Relaxed structures: Hf2TiN3

One point defect at a time was put into Hf2TiN3: N vacancy (site 1 of 4); Ti vacancy; Hf vacancy (site 1 of 2). The perfect cell has 48 atoms. Its lattice was held, and the atoms relaxed.

Hf2TiN3 (P-3m1), relaxed in PBE (VASP):
{"group": "P-3m1", "cell": {"a": 3.152, "c": 15.361}, "sites": [["Hf", "2c", 0, 0, 0.2404], ["Hf", "2d", "1/3", "2/3", 0.4137], ["N", "1a", 0, 0, 0], ["N", "1b", 0, 0, 0.5], ["N", "2d", "1/3", "2/3", 0.1566], ["N", "2d", "1/3", "2/3", 0.6735], ["Ti", "2d", "1/3", "2/3", 0.9246]]}

A neutral N vacancy (site 1 of 4) in Hf2TiN3 (P-3m1), 48-atom cell, relaxed in PBE (VASP):
{"group": "P-3m1", "cell": {"a": 6.303, "c": 15.361}, "sites": [["Hf", "2c", 0, 0, 0.2387], ["Hf", "2d", "1/3", "2/3", 0.5853], ["Hf", "6i", 0.001, 0.5005, 0.2397], ["Hf", "6i", 0.166, 0.332, 0.4145], ["N", "1b", 0, 0, 0.5], ["N", "2d", "1/3", "2/3", 0.3271], ["N", "2d", "1/3", "2/3", 0.8441], ["N", "3e", 0, 0.5, 0], ["N", "3f", 0, 0.5, 0.5], ["N", "6i", 0.1658, 0.3315, 0.1557], ["N", "6i", 0.1664, 0.3328, 0.6735], ["Ti", "2d", "1/3", "2/3", 0.0749], ["Ti", "6i", 0.1744, 0.3489, 0.9207]]}

A neutral Ti vacancy in Hf2TiN3 (P-3m1), 48-atom cell, relaxed in PBE (VASP):
{"group": "P3m1", "cell": {"a": 6.303, "c": 15.361}, "sites": [["Hf", "1a", 0, 0, 0.5862], ["Hf", "1b", "1/3", "2/3", 0.4133], ["Hf", "1c", "2/3", "1/3", 0.2432], ["Hf", "1c", "2/3", "1/3", 0.7622], ["Hf", "3d", 0.001, 0.5005, 0.5862], ["Hf", "3d", 0.1639, 0.3278, 0.2353], ["Hf", "3d", 0.1663, 0.3325, 0.7597], ["Hf", "3d", 0.3317, 0.1658, 0.4137], ["N", "1a", 0, 0, 0.3242], ["N", "1a", 0, 0, 0.8447], ["N", "1b", "1/3", "2/3", 0.1562], ["N", "1b", "1/3", "2/3", 0.6741], ["N", "1c", "2/3", "1/3", 0.0003], ["N", "1c", "2/3", "1/3", 0.4998], ["N", "3d", 0.0042, 0.5021, 0.3258], ["N", "3d", 0.1669, 0.3337, 0.4998], ["N", "3d", 0.1728, 0.3456, 0.9984], ["N", "3d", 0.3349, 0.1675, 0.6736], ["N", "3d", 0.3469, 0.1735, 0.1607], ["N", "3d", 0.5007, 0.0014, 0.8437], ["Ti", "1b", "1/3", "2/3", 0.9182], ["Ti", "3d", 0.0046, 0.5023, 0.0738], ["Ti", "3d", 0.32, 0.16, 0.93]]}

A neutral Hf vacancy (site 1 of 2) in Hf2TiN3 (P-3m1), 48-atom cell, relaxed in PBE (VASP):
{"group": "P3m1", "cell": {"a": 6.303, "c": 15.361}, "sites": [["Hf", "1a", 0, 0, 0.2405], ["Hf", "1b", "1/3", "2/3", 0.5831], ["Hf", "1c", "2/3", "1/3", 0.4142], ["Hf", "3d", 0.1658, 0.3316, 0.4143], ["Hf", "3d", 0.3273, 0.1636, 0.5906], ["Hf", "3d", 0.5002, 0.0004, 0.24], ["Hf", "3d", 0.5007, 0.0014, 0.7611], ["N", "1a", 0, 0, 0.502], ["N", "1a", 0, 0, 0.9987], ["N", "1b", "1/3", "2/3", 0.327], ["N", "1b", "1/3", "2/3", 0.8425], ["N", "1c", "2/3", "1/3", 0.1563], ["N", "1c", "2/3", "1/3", 0.6745], ["N", "3d", 0.0023, 0.5012, 0.9993], ["N", "3d", 0.1673, 0.3346, 0.1566], ["N", "3d", 0.1736, 0.3472, 0.6697], ["N", "3d", 0.3339, 0.1669, 0.3268], ["N", "3d", 0.3447, 0.1724, 0.8449], ["N", "3d", 0.5018, 0.0036, 0.5015], ["Ti", "1b", "1/3", "2/3", 0.0728], ["Ti", "1c", "2/3", "1/3", 0.9299], ["Ti", "3d", 0.1595, 0.319, 0.9195], ["Ti", "3d", 0.3286, 0.1643, 0.0755]]}
